Relaxed structures: In2Ga5As6Sb

In In2Ga5As6Sb, every As atom was replaced by N or P. Each began in the structure of In2Ga5As6Sb, and the atoms and the lattice relaxed within its symmetry.

In2Ga5As6Sb (R3m), relaxed in r2SCANh:
{"group": "R3m", "cell": {"a": 4.132, "c": 71.061}, "sites": [["As", "3a", 0, 0, 0.0383], ["As", "3a", 0, 0, 0.1797], ["As", "3a", 0, 0, 0.4622], ["As", "3a", 0, 0, 0.6035], ["As", "3a", 0, 0, 0.7504], ["As", "3a", 0, 0, 0.8917], ["Ga", "3a", 0, 0, 0.0039], ["Ga", "3a", 0, 0, 0.4278], ["Ga", "3a", 0, 0, 0.5692], ["Ga", "3a", 0, 0, 0.7158], ["Ga", "3a", 0, 0, 0.8572], ["In", "3a", 0, 0, 0.1426], ["In", "3a", 0, 0, 0.2841], ["Sb", "3a", 0, 0, 0.3236]]}

In2Ga5As6Sb (R3m), relaxed in HSE06:
{"group": "R3m", "cell": {"a": 4.152, "c": 71.322}, "sites": [["As", "3a", 0, 0, 0.1083], ["As", "3a", 0, 0, 0.2496], ["As", "3a", 0, 0, 0.3964], ["As", "3a", 0, 0, 0.5377], ["As", "3a", 0, 0, 0.8204], ["As", "3a", 0, 0, 0.9617], ["Ga", "3a", 0, 0, 0.1428], ["Ga", "3a", 0, 0, 0.2842], ["Ga", "3a", 0, 0, 0.4308], ["Ga", "3a", 0, 0, 0.5721], ["Ga", "3a", 0, 0, 0.9961], ["In", "3a", 0, 0, 0.716], ["In", "3a", 0, 0, 0.8574], ["Sb", "3a", 0, 0, 0.6765]]}

In2Ga5N6Sb (R3m), unstable to distortion according to a learned potential, relaxed in HSE06:
{"group": "R3m", "cell": {"a": 3.273, "c": 66.893}, "sites": [["Ga", "3a", 0, 0, 0.0256], ["Ga", "3a", 0, 0, 0.4362], ["Ga", "3a", 0, 0, 0.558], ["Ga", "3a", 0, 0, 0.7311], ["Ga", "3a", 0, 0, 0.8529], ["In", "3a", 0, 0, 0.1446], ["In", "3a", 0, 0, 0.2667], ["N", "3a", 0, 0, 0.0552], ["N", "3a", 0, 0, 0.1768], ["N", "3a", 0, 0, 0.4648], ["N", "3a", 0, 0, 0.5866], ["N", "3a", 0, 0, 0.7601], ["N", "3a", 0, 0, 0.8819], ["Sb", "3a", 0, 0, 0.3096]]}

In2Ga5P6Sb (R3m), relaxed in r2SCANh:
{"group": "R3m", "cell": {"a": 4.006, "c": 68.965}, "sites": [["Ga", "3a", 0, 0, 0.0054], ["Ga", "3a", 0, 0, 0.4282], ["Ga", "3a", 0, 0, 0.5684], ["Ga", "3a", 0, 0, 0.7166], ["Ga", "3a", 0, 0, 0.8569], ["In", "3a", 0, 0, 0.1426], ["In", "3a", 0, 0, 0.2829], ["P", "3a", 0, 0, 0.0393], ["P", "3a", 0, 0, 0.1796], ["P", "3a", 0, 0, 0.4623], ["P", "3a", 0, 0, 0.6025], ["P", "3a", 0, 0, 0.7509], ["P", "3a", 0, 0, 0.8911], ["Sb", "3a", 0, 0, 0.3235]]}

In2Ga5P6Sb (R3m), held on the lattice of In2Ga5As6Sb, relaxed in HSE06:
{"group": "R3m", "cell": {"a": 4.152, "c": 71.322}, "sites": [["Ga", "3a", 0, 0, 0.0052], ["Ga", "3a", 0, 0, 0.4284], ["Ga", "3a", 0, 0, 0.5685], ["Ga", "3a", 0, 0, 0.7167], ["Ga", "3a", 0, 0, 0.8569], ["In", "3a", 0, 0, 0.1424], ["In", "3a", 0, 0, 0.2826], ["P", "3a", 0, 0, 0.0392], ["P", "3a", 0, 0, 0.1793], ["P", "3a", 0, 0, 0.4625], ["P", "3a", 0, 0, 0.6027], ["P", "3a", 0, 0, 0.7509], ["P", "3a", 0, 0, 0.8911], ["Sb", "3a", 0, 0, 0.3236]]}
